Relaxed structures: HfN

Biaxial strain was applied to HfN in the (001) plane. Positive strain is tensile. The atoms and the rest of the lattice relaxed, so that the only stress is the imposed one.

HfN (Fm-3m), +1% biaxial strain in the (001) plane, relaxed in PBEsol (our DFT code):
{"group": "I4/mmm", "cell": {"a": 3.215, "c": 4.485}, "sites": [["Hf", "2a", 0, 0, 0], ["N", "2b", 0, 0, 0.5]]}

HfN (Fm-3m), +2% biaxial strain in the (001) plane, relaxed in PBEsol (our DFT code):
{"group": "I4/mmm", "cell": {"a": 3.247, "c": 4.469}, "sites": [["Hf", "2a", 0, 0, 0], ["N", "2b", 0, 0, 0.5]]}

HfN (Fm-3m), +3% biaxial strain in the (001) plane, relaxed in PBEsol (our DFT code):
{"group": "I4/mmm", "cell": {"a": 3.279, "c": 4.455}, "sites": [["Hf", "2a", 0, 0, 0], ["N", "2b", 0, 0, 0.5]]}

HfN (Fm-3m), +3% biaxial strain in the (001) plane, relaxed in PBE (VASP):
{"group": "I4/mmm", "cell": {"a": 3.303, "c": 4.484}, "sites": [["Hf", "2a", 0, 0, 0], ["N", "2b", 0, 0, 0.5]]}

HfN (Fm-3m), +3% biaxial strain in the (001) plane, relaxed in r2SCAN (our DFT code):
{"group": "I4/mmm", "cell": {"a": 3.296, "c": 4.474}, "sites": [["Hf", "2a", 0, 0, 0], ["N", "2b", 0, 0, 0.5]]}

HfN (Fm-3m), +3% biaxial strain in the (001) plane, relaxed in optB88-vdW (SIESTA):
{"group": "I4/mmm", "cell": {"a": 3.313, "c": 4.495}, "sites": [["Hf", "2a", 0, 0, 0], ["N", "2b", 0, 0, 0.5]]}

HfN (Fm-3m), +3% biaxial strain in the (001) plane, other dimensions held, relaxed in PBEsol (our DFT code):
{"group": "I4/mmm", "cell": {"a": 3.279, "c": 4.502}, "sites": [["Hf", "2a", 0, 0, 0], ["N", "2b", 0, 0, 0.5]]}
